Relaxed structures: RhPdZnAl

A uniaxial stress strained RhPdZnAl along [110]. Positive strain is tensile. The atoms and the rest of the lattice relaxed, so that the only stress is the imposed one.

RhPdZnAl (P4mm), relaxed in SOGGA (VASP):
{"group": "P4mm", "cell": {"a": 3.007, "c": 5.904}, "sites": [["Al", "1b", 0.5, 0.5, 0.2301], ["Pd", "1a", 0, 0, 0.4863], ["Rh", "1a", 0, 0, 0.9957], ["Zn", "1b", 0.5, 0.5, 0.7442]]}

RhPdZnAl (P4mm), relaxed in rVV10 (VASP):
{"group": "P4mm", "cell": {"a": 3.07, "c": 6.068}, "sites": [["Al", "1b", 0.5, 0.5, 0.2291], ["Pd", "1a", 0, 0, 0.4836], ["Rh", "1a", 0, 0, 0.9985], ["Zn", "1b", 0.5, 0.5, 0.7451]]}

RhPdZnAl (P4mm), -1.5% uniaxial strain along [110], relaxed in r2SCAN (our DFT code):
{"group": "Cmm2", "cell": {"a": 4.209, "b": 4.261, "c": 6.041}, "sites": [["Al", "2b", 0, 0.5, 0.7713], ["Pd", "2a", 0, 0, 0.5153], ["Rh", "2a", 0, 0, 0.0025], ["Zn", "2b", 0, 0.5, 0.2546]]}

RhPdZnAl (P4mm), -1.5% uniaxial strain along [110], relaxed in PBEsol (our DFT code):
{"group": "Cmm2", "cell": {"a": 4.2, "b": 4.251, "c": 6.002}, "sites": [["Al", "2b", 0, 0.5, 0.7705], ["Pd", "2a", 0, 0, 0.5148], ["Rh", "2a", 0, 0, 0.0032], ["Zn", "2b", 0, 0.5, 0.2553]]}

RhPdZnAl (P4mm), -1.5% uniaxial strain along [110], relaxed in SOGGA (VASP):
{"group": "Cmm2", "cell": {"a": 4.189, "b": 4.244, "c": 5.98}, "sites": [["Al", "2b", 0, 0.5, 0.77], ["Pd", "2a", 0, 0, 0.5145], ["Rh", "2a", 0, 0, 0.0037], ["Zn", "2b", 0, 0.5, 0.2555]]}

RhPdZnAl (P4mm), -1.5% uniaxial strain along [110], relaxed in rVV10 (VASP) (doubtful: this method may have relaxed the cell to another structure than the given one):
{"group": "Cmm2", "cell": {"a": 4.276, "b": 4.28, "c": 6.259}, "sites": [["Al", "2b", 0, 0.5, 0.7718], ["Pd", "2a", 0, 0, 0.518], ["Rh", "2a", 0, 0, 0], ["Zn", "2b", 0, 0.5, 0.2539]]}

RhPdZnAl (P4mm), -1.5% uniaxial strain along [110], relaxed in HSE06 (our DFT code):
{"group": "Cmm2", "cell": {"a": 4.208, "b": 4.27, "c": 6.047}, "sites": [["Al", "2b", 0, 0.5, 0.7731], ["Pd", "2a", 0, 0, 0.5174], ["Rh", "2a", 0, 0, 0.9997], ["Zn", "2b", 0, 0.5, 0.2535]]}

RhPdZnAl (P4mm), +1.5% uniaxial strain along [110], relaxed in r2SCAN (our DFT code):
{"group": "Cmm2", "cell": {"a": 4.268, "b": 4.337, "c": 5.912}, "sites": [["Al", "2b", 0, 0.5, 0.229], ["Pd", "2a", 0, 0, 0.4861], ["Rh", "2a", 0, 0, 0.9965], ["Zn", "2b", 0, 0.5, 0.7447]]}

RhPdZnAl (P4mm), +1.5% uniaxial strain along [110], relaxed in PBEsol (our DFT code):
{"group": "Cmm2", "cell": {"a": 4.261, "b": 4.328, "c": 5.873}, "sites": [["Al", "2b", 0, 0.5, 0.2298], ["Pd", "2a", 0, 0, 0.4866], ["Rh", "2a", 0, 0, 0.9957], ["Zn", "2b", 0, 0.5, 0.7441]]}

RhPdZnAl (P4mm), +1.5% uniaxial strain along [110], relaxed in SOGGA (VASP):
{"group": "Cmm2", "cell": {"a": 4.251, "b": 4.317, "c": 5.858}, "sites": [["Al", "2b", 0, 0.5, 0.2302], ["Pd", "2a", 0, 0, 0.4868], ["Rh", "2a", 0, 0, 0.9953], ["Zn", "2b", 0, 0.5, 0.7439]]}

RhPdZnAl (P4mm), +1.5% uniaxial strain along [110], relaxed in rVV10 (VASP):
{"group": "Cmm2", "cell": {"a": 4.34, "b": 4.406, "c": 6.016}, "sites": [["Al", "2b", 0, 0.5, 0.2291], ["Pd", "2a", 0, 0, 0.4843], ["Rh", "2a", 0, 0, 0.998], ["Zn", "2b", 0, 0.5, 0.7449]]}

RhPdZnAl (P4mm), +1.5% uniaxial strain along [110], relaxed in HSE06 (our DFT code):
{"group": "Cmm2", "cell": {"a": 4.262, "b": 4.336, "c": 5.948}, "sites": [["Al", "2b", 0, 0.5, 0.2275], ["Pd", "2a", 0, 0, 0.4837], ["Rh", "2a", 0, 0, 0.9994], ["Zn", "2b", 0, 0.5, 0.7456]]}

RhPdZnAl (P4mm), +3% uniaxial strain along [110], relaxed in r2SCAN (our DFT code):
{"group": "Cmm2", "cell": {"a": 4.262, "b": 4.401, "c": 5.876}, "sites": [["Al", "2b", 0, 0.5, 0.229], ["Pd", "2a", 0, 0, 0.4866], ["Rh", "2a", 0, 0, 0.9961], ["Zn", "2b", 0, 0.5, 0.7446]]}

RhPdZnAl (P4mm), +3% uniaxial strain along [110], relaxed in PBEsol (our DFT code):
{"group": "Cmm2", "cell": {"a": 4.256, "b": 4.392, "c": 5.836}, "sites": [["Al", "2b", 0, 0.5, 0.2298], ["Pd", "2a", 0, 0, 0.4871], ["Rh", "2a", 0, 0, 0.9954], ["Zn", "2b", 0, 0.5, 0.744]]}

RhPdZnAl (P4mm), +3% uniaxial strain along [110], relaxed in SOGGA (VASP):
{"group": "Cmm2", "cell": {"a": 4.247, "b": 4.381, "c": 5.821}, "sites": [["Al", "2b", 0, 0.5, 0.2302], ["Pd", "2a", 0, 0, 0.4873], ["Rh", "2a", 0, 0, 0.995], ["Zn", "2b", 0, 0.5, 0.7438]]}

RhPdZnAl (P4mm), +3% uniaxial strain along [110], relaxed in rVV10 (VASP):
{"group": "Cmm2", "cell": {"a": 4.334, "b": 4.471, "c": 5.978}, "sites": [["Al", "2b", 0, 0.5, 0.2291], ["Pd", "2a", 0, 0, 0.4848], ["Rh", "2a", 0, 0, 0.9977], ["Zn", "2b", 0, 0.5, 0.7447]]}

RhPdZnAl (P4mm), +3% uniaxial strain along [110], relaxed in HSE06 (our DFT code):
{"group": "Cmm2", "cell": {"a": 4.252, "b": 4.4, "c": 5.918}, "sites": [["Al", "2b", 0, 0.5, 0.2275], ["Pd", "2a", 0, 0, 0.4842], ["Rh", "2a", 0, 0, 0.9991], ["Zn", "2b", 0, 0.5, 0.7455]]}

RhPdZnAl (P4mm), +3% uniaxial strain along [110], other dimensions held, relaxed in r2SCAN (our DFT code):
{"group": "Cmm2", "cell": {"a": 4.273, "b": 4.401, "c": 5.957}, "sites": [["Al", "2b", 0, 0.5, 0.2284], ["Pd", "2a", 0, 0, 0.4857], ["Rh", "2a", 0, 0, 0.997], ["Zn", "2b", 0, 0.5, 0.7452]]}

RhPdZnAl (P4mm), +3% uniaxial strain along [110], other dimensions held, relaxed in PBEsol (our DFT code):
{"group": "Cmm2", "cell": {"a": 4.264, "b": 4.392, "c": 5.919}, "sites": [["Al", "2b", 0, 0.5, 0.2292], ["Pd", "2a", 0, 0, 0.4863], ["Rh", "2a", 0, 0, 0.9962], ["Zn", "2b", 0, 0.5, 0.7445]]}

RhPdZnAl (P4mm), +3% uniaxial strain along [110], other dimensions held, relaxed in SOGGA (VASP):
{"group": "Cmm2", "cell": {"a": 4.253, "b": 4.381, "c": 5.904}, "sites": [["Al", "2b", 0, 0.5, 0.2297], ["Pd", "2a", 0, 0, 0.4865], ["Rh", "2a", 0, 0, 0.9957], ["Zn", "2b", 0, 0.5, 0.7444]]}

RhPdZnAl (P4mm), +3% uniaxial strain along [110], other dimensions held, relaxed in rVV10 (VASP):
{"group": "Cmm2", "cell": {"a": 4.341, "b": 4.471, "c": 6.069}, "sites": [["Al", "2b", 0, 0.5, 0.2285], ["Pd", "2a", 0, 0, 0.4837], ["Rh", "2a", 0, 0, 0.9988], ["Zn", "2b", 0, 0.5, 0.7453]]}

RhPdZnAl (P4mm), +3% uniaxial strain along [110], other dimensions held, relaxed in HSE06 (our DFT code):
{"group": "Cmm2", "cell": {"a": 4.272, "b": 4.4, "c": 5.983}, "sites": [["Al", "2b", 0, 0.5, 0.2269], ["Pd", "2a", 0, 0, 0.4834], ["Rh", "2a", 0, 0, 0], ["Zn", "2b", 0, 0.5, 0.746]]}
